Relaxed structures: UCo2Ge2

Biaxial strain was applied to UCo2Ge2 in the (001) plane. Positive strain is tensile. The atoms and the rest of the lattice relaxed, so that the only stress is the imposed one.

UCo2Ge2 (I4/mmm), spin-polarized, relaxed in LDA (VASP):
{"group": "I4/mmm", "cell": {"a": 3.929, "c": 9.606}, "sites": [["Co", "4d", 0, 0.5, 0.25], ["Ge", "4e", 0, 0, 0.372], ["U", "2a", 0, 0, 0]]}

UCo2Ge2 (I4/mmm), spin-polarized, relaxed in HSE06 (our DFT code) (doubtful):
{"group": "I4/mmm", "cell": {"a": 4.17, "c": 9.664}, "sites": [["Co", "4d", 0, 0.5, 0.25], ["Ge", "4e", 0, 0, 0.3703], ["U", "2a", 0, 0, 0]]}

UCo2Ge2 (I4/mmm), +0.8% biaxial strain in the (001) plane, spin-polarized, relaxed in PBEsol (our DFT code):
{"group": "I4/mmm", "cell": {"a": 3.997, "c": 9.518}, "sites": [["Co", "4d", 0, 0.5, 0.25], ["Ge", "4e", 0, 0, 0.3711], ["U", "2a", 0, 0, 0]]}

UCo2Ge2 (I4/mmm), +0.8% biaxial strain in the (001) plane, spin-polarized, relaxed in r2SCAN (our DFT code) (doubtful):
{"group": "I4/mmm", "cell": {"a": 4.049, "c": 9.833}, "sites": [["Co", "4d", 0, 0.5, 0.25], ["Ge", "4e", 0, 0, 0.3672], ["U", "2a", 0, 0, 0]]}

UCo2Ge2 (I4/mmm), +0.8% biaxial strain in the (001) plane, spin-polarized, relaxed in HSE06 (our DFT code) (doubtful):
{"group": "I4/mmm", "cell": {"a": 4.201, "c": 9.621}, "sites": [["Co", "4d", 0, 0.5, 0.25], ["Ge", "4e", 0, 0, 0.3699], ["U", "2a", 0, 0, 0]]}

UCo2Ge2 (I4/mmm), +1.6% biaxial strain in the (001) plane, spin-polarized, relaxed in PBEsol (our DFT code):
{"group": "I4/mmm", "cell": {"a": 4.029, "c": 9.435}, "sites": [["Co", "4d", 0, 0.5, 0.25], ["Ge", "4e", 0, 0, 0.3702], ["U", "2a", 0, 0, 0]]}

UCo2Ge2 (I4/mmm), +1.6% biaxial strain in the (001) plane, spin-polarized, relaxed in LDA (VASP):
{"group": "I4/mmm", "cell": {"a": 3.994, "c": 9.396}, "sites": [["Co", "4d", 0, 0.5, 0.25], ["Ge", "4e", 0, 0, 0.3702], ["U", "2a", 0, 0, 0]]}

UCo2Ge2 (I4/mmm), +1.6% biaxial strain in the (001) plane, spin-polarized, relaxed in r2SCAN (our DFT code) (doubtful):
{"group": "I4/mmm", "cell": {"a": 4.081, "c": 9.747}, "sites": [["Co", "4d", 0, 0.5, 0.25], ["Ge", "4e", 0, 0, 0.3664], ["U", "2a", 0, 0, 0]]}

UCo2Ge2 (I4/mmm), +1.6% biaxial strain in the (001) plane, spin-polarized, relaxed in HSE06 (our DFT code) (doubtful):
{"group": "I4/mmm", "cell": {"a": 4.234, "c": 9.564}, "sites": [["Co", "4d", 0, 0.5, 0.25], ["Ge", "4e", 0, 0, 0.3692], ["U", "2a", 0, 0, 0]]}

UCo2Ge2 (I4/mmm), +2.4% biaxial strain in the (001) plane, spin-polarized, relaxed in PBEsol (our DFT code) (doubtful):
{"group": "I4/mmm", "cell": {"a": 4.061, "c": 9.36}, "sites": [["Co", "4d", 0, 0.5, 0.25], ["Ge", "4e", 0, 0, 0.3694], ["U", "2a", 0, 0, 0]]}

UCo2Ge2 (I4/mmm), +2.4% biaxial strain in the (001) plane, spin-polarized, relaxed in LDA (VASP):
{"group": "I4/mmm", "cell": {"a": 4.026, "c": 9.313}, "sites": [["Co", "4d", 0, 0.5, 0.25], ["Ge", "4e", 0, 0, 0.3693], ["U", "2a", 0, 0, 0]]}

UCo2Ge2 (I4/mmm), +2.4% biaxial strain in the (001) plane, spin-polarized, relaxed in r2SCAN (our DFT code) (doubtful):
{"group": "I4/mmm", "cell": {"a": 4.113, "c": 9.67}, "sites": [["Co", "4d", 0, 0.5, 0.25], ["Ge", "4e", 0, 0, 0.3657], ["U", "2a", 0, 0, 0]]}

UCo2Ge2 (I4/mmm), +2.4% biaxial strain in the (001) plane, spin-polarized, relaxed in HSE06 (our DFT code) (doubtful):
{"group": "I4/mmm", "cell": {"a": 4.267, "c": 9.613}, "sites": [["Co", "4d", 0, 0.5, 0.25], ["Ge", "4e", 0, 0, 0.3689], ["U", "2a", 0, 0, 0]]}

UCo2Ge2 (I4/mmm), +2.4% biaxial strain in the (001) plane, other dimensions held, spin-polarized, relaxed in PBEsol (our DFT code):
{"group": "I4/mmm", "cell": {"a": 4.061, "c": 9.614}, "sites": [["Co", "4d", 0, 0.5, 0.25], ["Ge", "4e", 0, 0, 0.3696], ["U", "2a", 0, 0, 0]]}

UCo2Ge2 (I4/mmm), +2.4% biaxial strain in the (001) plane, other dimensions held, spin-polarized, relaxed in LDA (VASP) (doubtful):
{"group": "I4/mmm", "cell": {"a": 4.026, "c": 9.596}, "sites": [["Co", "4d", 0, 0.5, 0.25], ["Ge", "4e", 0, 0, 0.3705], ["U", "2a", 0, 0, 0]]}

UCo2Ge2 (I4/mmm), +2.4% biaxial strain in the (001) plane, other dimensions held, spin-polarized, relaxed in r2SCAN (our DFT code) (doubtful):
{"group": "I4/mmm", "cell": {"a": 4.113, "c": 9.924}, "sites": [["Co", "4d", 0, 0.5, 0.25], ["Ge", "4e", 0, 0, 0.3649], ["U", "2a", 0, 0, 0]]}

UCo2Ge2 (I4/mmm), +2.4% biaxial strain in the (001) plane, other dimensions held, spin-polarized, relaxed in HSE06 (our DFT code) (doubtful):
{"group": "I4/mmm", "cell": {"a": 4.267, "c": 9.661}, "sites": [["Co", "4d", 0, 0.5, 0.25], ["Ge", "4e", 0, 0, 0.3692], ["U", "2a", 0, 0, 0]]}
